Orthorhombic Ag2SbInSe4 from first principles

This crystal was built from Ag2SbGaSe4 (I-4) by rearranging the Ag and Sb atoms into a pattern of space group Ama2, then replacing Ga by In.

The geometry is from PBEsol (VASP, 450 eV cutoff) under symmetry constraints. Single-point runs followed with the hybrid HSE06 (VASP). Values from the machine-learned potential MACE-MPA-0 and r2SCAN (VASP) follow a separate relaxation.

Computing times, on virtual CPUs of a shared Intel Xeon server
Method | k-points | One run
PBEsol (VASP) | 4×4×3 | 3.2 min on 2 CPUs
r2SCAN (VASP) | 4×4×3 | 3.8 min on 8 CPUs
B1WC (VASP) | 2×2×2 | 4.3 min on 16 CPUs
HSE06 (VASP) | 2×2×2 | 4.2 min on 16 CPUs
MACE-MPA-0 | n/a | under 1 s on 1 CPU
One run is the wall time to compute the 16-atom cell from scratch, at fixed geometry with those k-points, plus any analysis of its bands, orbitals and charges, which differs between methods.

A machine-learned potential finds that this structure, once disturbed, distorts and gains at least 17 meV per atom. Spin-orbit coupling is left out of the properties listed below, though the crystal holds Sb.

data_Ag2SbInSe4
_symmetry_space_group_name_H-M 'Ama2'
_symmetry_Int_Tables_number 40
_cell_length_a 8.929
_cell_length_b 8.433
_cell_length_c 12.102
_cell_angle_alpha 90
_cell_angle_beta 90
_cell_angle_gamma 90
loop_
_atom_site_label
_atom_site_fract_x
_atom_site_fract_y
_atom_site_fract_z
In1 0.25 0.2776 0.2531
Se1 0.25 0.0036 0.8904
Se2 0.75 0.0036 0.3547
Se3 0.0036 0.2431 0.1331
Ag1 0.25 0.2221 0.7422
Ag2 0 0 0.9946
Sb1 0 0 0.4987

In has 4 Se at 2.53 to 2.67 Å; Ag has 4 Se at 2.56 to 2.68 Å; Sb has 4 Se at 2.71 to 2.83 Å.

Property | Method and value
Band gap (eV) | PBEsol gives 0.08, HSE06 gives 0.55, r2SCAN gives 0.31
Formation energy (eV/atom) | PBEsol gives −0.155, MACE-MPA-0 gives −0.232, r2SCAN gives −0.263
Volume per atom (Å³) | PBEsol gives 28.48, MACE-MPA-0 gives 30.48, r2SCAN gives 29.42

At 0 K, MACE-MPA-0 finds it unstable, with imaginary vibration at the zone centre (down to 28i cm⁻¹).